Relaxed structures: Cs4Br2IClF4

In Cs4Br2IClF4, every Cs atom was replaced by Li, Na, K or Rb. Each began in the structure of Cs4Br2IClF4, and the atoms and the lattice relaxed within its symmetry.

Cs4Br2IClF4 (Amm2), relaxed in r2SCAN (our DFT code):
{"group": "Amm2", "cell": {"a": 6.067, "b": 6.083, "c": 20.471}, "sites": [["Br", "2a", 0, 0, 0.6118], ["Br", "2b", 0.5, 0, 0.1049], ["Cl", "2a", 0, 0, 0.7217], ["Cs", "2a", 0, 0, 0.3454], ["Cs", "2a", 0, 0, 0.9994], ["Cs", "2b", 0.5, 0, 0.4986], ["Cs", "2b", 0.5, 0, 0.8384], ["F", "2a", 0, 0, 0.4985], ["F", "2a", 0, 0, 0.8601], ["F", "2b", 0.5, 0, 0.3484], ["F", "2b", 0.5, 0, 0.9755], ["I", "2b", 0.5, 0, 0.2301]]}

Cs4Br2IClF4 (Amm2), relaxed in r2SCAN+SOC (our DFT code):
{"group": "Amm2", "cell": {"a": 6.064, "b": 6.08, "c": 20.507}, "sites": [["Br", "2a", 0, 0, 0.6117], ["Br", "2b", 0.5, 0, 0.1049], ["Cl", "2a", 0, 0, 0.7215], ["Cs", "2a", 0, 0, 0.3457], ["Cs", "2a", 0, 0, 0.9994], ["Cs", "2b", 0.5, 0, 0.4986], ["Cs", "2b", 0.5, 0, 0.8385], ["F", "2a", 0, 0, 0.4986], ["F", "2a", 0, 0, 0.8603], ["F", "2b", 0.5, 0, 0.3484], ["F", "2b", 0.5, 0, 0.9752], ["I", "2b", 0.5, 0, 0.2302]]}

Cs4Br2IClF4 (Amm2), relaxed in LDA (SIESTA):
{"group": "Amm2", "cell": {"a": 5.839, "b": 5.865, "c": 19.713}, "sites": [["Br", "2a", 0, 0, 0.6143], ["Br", "2b", 0.5, 0, 0.0992], ["Cl", "2a", 0, 0, 0.7297], ["Cs", "2a", 0, 0, 0.3447], ["Cs", "2a", 0, 0, 0.999], ["Cs", "2b", 0.5, 0, 0.4996], ["Cs", "2b", 0.5, 0, 0.8363], ["F", "2a", 0, 0, 0.496], ["F", "2a", 0, 0, 0.857], ["F", "2b", 0.5, 0, 0.3528], ["F", "2b", 0.5, 0, 0.9749], ["I", "2b", 0.5, 0, 0.2294]]}

Li4Br2IClF4 (Amm2), unstable to distortion according to a learned potential, relaxed in PBEsol (our DFT code) (doubtful: two programs disagree under PBEsol):
{"group": "Amm2", "cell": {"a": 4.792, "b": 3.943, "c": 22.017}, "sites": [["Br", "2a", 0, 0, 0.4224], ["Br", "2b", 0.5, 0, 0.8537], ["Cl", "2a", 0, 0, 0.3246], ["F", "2a", 0, 0, 0.1222], ["F", "2a", 0, 0, 0.5353], ["F", "2b", 0.5, 0, 0.0336], ["F", "2b", 0.5, 0, 0.6216], ["I", "2b", 0.5, 0, 0.7415], ["Li", "2a", 0, 0, 0.037], ["Li", "2a", 0, 0, 0.6237], ["Li", "2b", 0.5, 0, 0.1188], ["Li", "2b", 0.5, 0, 0.5328]]}

Li4Br2IClF4 (Amm2), unstable to distortion according to a learned potential, relaxed in r2SCAN+SOC (our DFT code):
{"group": "Amm2", "cell": {"a": 4.962, "b": 3.912, "c": 22.364}, "sites": [["Br", "2a", 0, 0, 0.4225], ["Br", "2b", 0.5, 0, 0.8529], ["Cl", "2a", 0, 0, 0.3262], ["F", "2a", 0, 0, 0.1217], ["F", "2a", 0, 0, 0.5365], ["F", "2b", 0.5, 0, 0.0339], ["F", "2b", 0.5, 0, 0.6203], ["I", "2b", 0.5, 0, 0.7418], ["Li", "2a", 0, 0, 0.0383], ["Li", "2a", 0, 0, 0.6222], ["Li", "2b", 0.5, 0, 0.1171], ["Li", "2b", 0.5, 0, 0.534]]}

Na4Br2IClF4 (Amm2), relaxed in PBEsol (our DFT code):
{"group": "Amm2", "cell": {"a": 4.706, "b": 4.683, "c": 22.024}, "sites": [["Br", "2a", 0, 0, 0.4216], ["Br", "2b", 0.5, 0, 0.857], ["Cl", "2a", 0, 0, 0.323], ["F", "2a", 0, 0, 0.127], ["F", "2a", 0, 0, 0.5293], ["F", "2b", 0.5, 0, 0.0265], ["F", "2b", 0.5, 0, 0.6293], ["I", "2b", 0.5, 0, 0.7439], ["Na", "2a", 0, 0, 0.0241], ["Na", "2a", 0, 0, 0.6343], ["Na", "2b", 0.5, 0, 0.1297], ["Na", "2b", 0.5, 0, 0.5212]]}

Na4Br2IClF4 (Amm2), relaxed in r2SCAN+SOC (our DFT code):
{"group": "Amm2", "cell": {"a": 4.692, "b": 4.676, "c": 22.311}, "sites": [["Br", "2a", 0, 0, 0.578], ["Br", "2b", 0.5, 0, 0.1444], ["Cl", "2a", 0, 0, 0.6753], ["F", "2a", 0, 0, 0.4693], ["F", "2a", 0, 0, 0.8734], ["F", "2b", 0.5, 0, 0.3724], ["F", "2b", 0.5, 0, 0.9729], ["I", "2b", 0.5, 0, 0.2565], ["Na", "2a", 0, 0, 0.3674], ["Na", "2a", 0, 0, 0.9747], ["Na", "2b", 0.5, 0, 0.4769], ["Na", "2b", 0.5, 0, 0.8716]]}

Na4Br2IClF4 (Amm2), relaxed in LDA (SIESTA):
{"group": "Amm2", "cell": {"a": 4.59, "b": 4.572, "c": 21.402}, "sites": [["Br", "2a", 0, 0, 0.4228], ["Br", "2b", 0.5, 0, 0.8618], ["Cl", "2a", 0, 0, 0.3205], ["F", "2a", 0, 0, 0.1274], ["F", "2a", 0, 0, 0.5312], ["F", "2b", 0.5, 0, 0.024], ["F", "2b", 0.5, 0, 0.6276], ["I", "2b", 0.5, 0, 0.7442], ["Na", "2a", 0, 0, 0.0231], ["Na", "2a", 0, 0, 0.6357], ["Na", "2b", 0.5, 0, 0.129], ["Na", "2b", 0.5, 0, 0.5199]]}

K4Br2IClF4 (Amm2), relaxed in PBEsol (our DFT code):
{"group": "Amm2", "cell": {"a": 5.431, "b": 5.445, "c": 19.448}, "sites": [["Br", "2a", 0, 0, 0.6099], ["Br", "2b", 0.5, 0, 0.1023], ["Cl", "2a", 0, 0, 0.7246], ["F", "2a", 0, 0, 0.4888], ["F", "2a", 0, 0, 0.8606], ["F", "2b", 0.5, 0, 0.3589], ["F", "2b", 0.5, 0, 0.973], ["I", "2b", 0.5, 0, 0.2332], ["K", "2a", 0, 0, 0.3497], ["K", "2a", 0, 0, 0.9926], ["K", "2b", 0.5, 0, 0.4953], ["K", "2b", 0.5, 0, 0.8439]]}

K4Br2IClF4 (Amm2), relaxed in r2SCAN+SOC (our DFT code):
{"group": "Amm2", "cell": {"a": 5.436, "b": 5.449, "c": 19.79}, "sites": [["Br", "2a", 0, 0, 0.6073], ["Br", "2b", 0.5, 0, 0.1059], ["Cl", "2a", 0, 0, 0.7196], ["F", "2a", 0, 0, 0.487], ["F", "2a", 0, 0, 0.8612], ["F", "2b", 0.5, 0, 0.3596], ["F", "2b", 0.5, 0, 0.9735], ["I", "2b", 0.5, 0, 0.2349], ["K", "2a", 0, 0, 0.3517], ["K", "2a", 0, 0, 0.9917], ["K", "2b", 0.5, 0, 0.4942], ["K", "2b", 0.5, 0, 0.8463]]}

K4Br2IClF4 (Amm2), relaxed in LDA (SIESTA):
{"group": "Amm2", "cell": {"a": 5.253, "b": 5.274, "c": 19.093}, "sites": [["Br", "2a", 0, 0, 0.6153], ["Br", "2b", 0.5, 0, 0.0964], ["Cl", "2a", 0, 0, 0.7331], ["F", "2a", 0, 0, 0.4893], ["F", "2a", 0, 0, 0.8612], ["F", "2b", 0.5, 0, 0.359], ["F", "2b", 0.5, 0, 0.9695], ["I", "2b", 0.5, 0, 0.2301], ["K", "2a", 0, 0, 0.3509], ["K", "2a", 0, 0, 0.9931], ["K", "2b", 0.5, 0, 0.4937], ["K", "2b", 0.5, 0, 0.8412]]}

Rb4Br2IClF4 (Amm2), relaxed in PBEsol (our DFT code):
{"group": "Amm2", "cell": {"a": 5.697, "b": 5.712, "c": 19.698}, "sites": [["Br", "2a", 0, 0, 0.6109], ["Br", "2b", 0.5, 0, 0.1023], ["Cl", "2a", 0, 0, 0.7248], ["F", "2a", 0, 0, 0.4927], ["F", "2a", 0, 0, 0.8596], ["F", "2b", 0.5, 0, 0.3552], ["F", "2b", 0.5, 0, 0.9744], ["I", "2b", 0.5, 0, 0.2319], ["Rb", "2a", 0, 0, 0.3461], ["Rb", "2a", 0, 0, 0.9964], ["Rb", "2b", 0.5, 0, 0.4982], ["Rb", "2b", 0.5, 0, 0.8402]]}

Rb4Br2IClF4 (Amm2), relaxed in r2SCAN+SOC (our DFT code):
{"group": "Amm2", "cell": {"a": 5.706, "b": 5.724, "c": 20.057}, "sites": [["Br", "2a", 0, 0, 0.6109], ["Br", "2b", 0.5, 0, 0.1042], ["Cl", "2a", 0, 0, 0.7225], ["F", "2a", 0, 0, 0.4928], ["F", "2a", 0, 0, 0.8605], ["F", "2b", 0.5, 0, 0.3542], ["F", "2b", 0.5, 0, 0.9737], ["I", "2b", 0.5, 0, 0.2318], ["Rb", "2a", 0, 0, 0.3488], ["Rb", "2a", 0, 0, 0.9958], ["Rb", "2b", 0.5, 0, 0.4963], ["Rb", "2b", 0.5, 0, 0.8414]]}

Rb4Br2IClF4 (Amm2), relaxed in LDA (SIESTA):
{"group": "Amm2", "cell": {"a": 5.515, "b": 5.537, "c": 19.375}, "sites": [["Br", "2a", 0, 0, 0.6142], ["Br", "2b", 0.5, 0, 0.0981], ["Cl", "2a", 0, 0, 0.7309], ["F", "2a", 0, 0, 0.4919], ["F", "2a", 0, 0, 0.8589], ["F", "2b", 0.5, 0, 0.3566], ["F", "2b", 0.5, 0, 0.9724], ["I", "2b", 0.5, 0, 0.2302], ["Rb", "2a", 0, 0, 0.3477], ["Rb", "2a", 0, 0, 0.9962], ["Rb", "2b", 0.5, 0, 0.4969], ["Rb", "2b", 0.5, 0, 0.8388]]}

Rb4Br2IClF4 (Amm2), held on the lattice of Cs4Br2IClF4, relaxed in r2SCAN (our DFT code):
{"group": "Amm2", "cell": {"a": 6.067, "b": 6.083, "c": 20.476}, "sites": [["Br", "2a", 0, 0, 0.599], ["Br", "2b", 0.5, 0, 0.1121], ["Cl", "2a", 0, 0, 0.7087], ["F", "2a", 0, 0, 0.4873], ["F", "2a", 0, 0, 0.864], ["F", "2b", 0.5, 0, 0.3567], ["F", "2b", 0.5, 0, 0.9783], ["I", "2b", 0.5, 0, 0.2381], ["Rb", "2a", 0, 0, 0.3489], ["Rb", "2a", 0, 0, 0.9951], ["Rb", "2b", 0.5, 0, 0.4969], ["Rb", "2b", 0.5, 0, 0.8478]]}

Rb4Br2IClF4 (Amm2), held on the lattice of Cs4Br2IClF4, relaxed in PBEsol (our DFT code):
{"group": "Amm2", "cell": {"a": 6.036, "b": 6.049, "c": 20.025}, "sites": [["Br", "2a", 0, 0, 0.6017], ["Br", "2b", 0.5, 0, 0.1079], ["Cl", "2a", 0, 0, 0.7141], ["F", "2a", 0, 0, 0.4887], ["F", "2a", 0, 0, 0.8625], ["F", "2b", 0.5, 0, 0.3573], ["F", "2b", 0.5, 0, 0.9781], ["I", "2b", 0.5, 0, 0.2367], ["Rb", "2a", 0, 0, 0.3463], ["Rb", "2a", 0, 0, 0.9954], ["Rb", "2b", 0.5, 0, 0.4988], ["Rb", "2b", 0.5, 0, 0.8453]]}

Rb4Br2IClF4 (Amm2), held on the lattice of Cs4Br2IClF4, relaxed in r2SCAN+SOC (our DFT code):
{"group": "Amm2", "cell": {"a": 6.064, "b": 6.079, "c": 20.509}, "sites": [["Br", "2a", 0, 0, 0.5989], ["Br", "2b", 0.5, 0, 0.1121], ["Cl", "2a", 0, 0, 0.7084], ["F", "2a", 0, 0, 0.4873], ["F", "2a", 0, 0, 0.8642], ["F", "2b", 0.5, 0, 0.3568], ["F", "2b", 0.5, 0, 0.978], ["I", "2b", 0.5, 0, 0.2382], ["Rb", "2a", 0, 0, 0.3492], ["Rb", "2a", 0, 0, 0.9951], ["Rb", "2b", 0.5, 0, 0.4968], ["Rb", "2b", 0.5, 0, 0.8479]]}

Rb4Br2IClF4 (Amm2), held on the lattice of Cs4Br2IClF4, relaxed in LDA (SIESTA):
{"group": "Amm2", "cell": {"a": 5.84, "b": 5.865, "c": 19.711}, "sites": [["Br", "2a", 0, 0, 0.6101], ["Br", "2b", 0.5, 0, 0.1012], ["Cl", "2a", 0, 0, 0.7258], ["F", "2a", 0, 0, 0.4912], ["F", "2a", 0, 0, 0.858], ["F", "2b", 0.5, 0, 0.3572], ["F", "2b", 0.5, 0, 0.9751], ["I", "2b", 0.5, 0, 0.233], ["Rb", "2a", 0, 0, 0.3473], ["Rb", "2a", 0, 0, 0.9946], ["Rb", "2b", 0.5, 0, 0.4977], ["Rb", "2b", 0.5, 0, 0.8415]]}
